Relaxed structures: CoAg2Cu3Sn6

In CoAg2Cu3Sn6, every Co atom was replaced by Fe, Ni or Pd. Each began in the structure of CoAg2Cu3Sn6, and the atoms and the lattice relaxed within its symmetry.

CoAg2Cu3Sn6 (P3m1), relaxed in AM05 (VASP):
{"group": "P3m1", "cell": {"a": 4.105, "c": 15.746}, "sites": [["Ag", "1a", 0, 0, 0.1599], ["Ag", "1a", 0, 0, 0.5049], ["Co", "1a", 0, 0, 0.9913], ["Cu", "1a", 0, 0, 0.3327], ["Cu", "1a", 0, 0, 0.6762], ["Cu", "1a", 0, 0, 0.8356], ["Sn", "1b", "1/3", "2/3", 0.0565], ["Sn", "1b", "1/3", "2/3", 0.4075], ["Sn", "1b", "1/3", "2/3", 0.7551], ["Sn", "1c", "2/3", "1/3", 0.2571], ["Sn", "1c", "2/3", "1/3", 0.602], ["Sn", "1c", "2/3", "1/3", 0.9213]]}

FeAg2Cu3Sn6 (P3m1), spin-polarized, relaxed in PBEsol (GPAW):
{"group": "P3m1", "cell": {"a": 4.125, "c": 15.794}, "sites": [["Ag", "1a", 0, 0, 0.1619], ["Ag", "1a", 0, 0, 0.5046], ["Cu", "1a", 0, 0, 0.3335], ["Cu", "1a", 0, 0, 0.6751], ["Cu", "1a", 0, 0, 0.8338], ["Fe", "1a", 0, 0, 0.9913], ["Sn", "1b", "1/3", "2/3", 0.0617], ["Sn", "1b", "1/3", "2/3", 0.4087], ["Sn", "1b", "1/3", "2/3", 0.7532], ["Sn", "1c", "2/3", "1/3", 0.2586], ["Sn", "1c", "2/3", "1/3", 0.6004], ["Sn", "1c", "2/3", "1/3", 0.9173]]}

NiAg2Cu3Sn6 (P3m1), relaxed in PBEsol (GPAW):
{"group": "P3m1", "cell": {"a": 4.121, "c": 15.708}, "sites": [["Ag", "1a", 0, 0, 0.1602], ["Ag", "1a", 0, 0, 0.5047], ["Cu", "1a", 0, 0, 0.3327], ["Cu", "1a", 0, 0, 0.6761], ["Cu", "1a", 0, 0, 0.8352], ["Ni", "1a", 0, 0, 0.9916], ["Sn", "1b", "1/3", "2/3", 0.0593], ["Sn", "1b", "1/3", "2/3", 0.408], ["Sn", "1b", "1/3", "2/3", 0.7551], ["Sn", "1c", "2/3", "1/3", 0.2564], ["Sn", "1c", "2/3", "1/3", 0.6017], ["Sn", "1c", "2/3", "1/3", 0.919]]}

PdAg2Cu3Sn6 (P3m1), relaxed in PBEsol (GPAW):
{"group": "P3m1", "cell": {"a": 4.156, "c": 15.904}, "sites": [["Ag", "1a", 0, 0, 0.1676], ["Ag", "1a", 0, 0, 0.5044], ["Cu", "1a", 0, 0, 0.336], ["Cu", "1a", 0, 0, 0.6723], ["Cu", "1a", 0, 0, 0.8281], ["Pd", "1a", 0, 0, 0.992], ["Sn", "1b", "1/3", "2/3", 0.0701], ["Sn", "1b", "1/3", "2/3", 0.41], ["Sn", "1b", "1/3", "2/3", 0.7505], ["Sn", "1c", "2/3", "1/3", 0.2614], ["Sn", "1c", "2/3", "1/3", 0.5992], ["Sn", "1c", "2/3", "1/3", 0.9084]]}

PdAg2Cu3Sn6 (P3m1), relaxed in AM05 (VASP):
{"group": "P3m1", "cell": {"a": 4.156, "c": 15.881}, "sites": [["Ag", "1a", 0, 0, 0.1675], ["Ag", "1a", 0, 0, 0.5045], ["Cu", "1a", 0, 0, 0.336], ["Cu", "1a", 0, 0, 0.6724], ["Cu", "1a", 0, 0, 0.8281], ["Pd", "1a", 0, 0, 0.9919], ["Sn", "1b", "1/3", "2/3", 0.0695], ["Sn", "1b", "1/3", "2/3", 0.41], ["Sn", "1b", "1/3", "2/3", 0.7507], ["Sn", "1c", "2/3", "1/3", 0.2614], ["Sn", "1c", "2/3", "1/3", 0.5994], ["Sn", "1c", "2/3", "1/3", 0.9086]]}
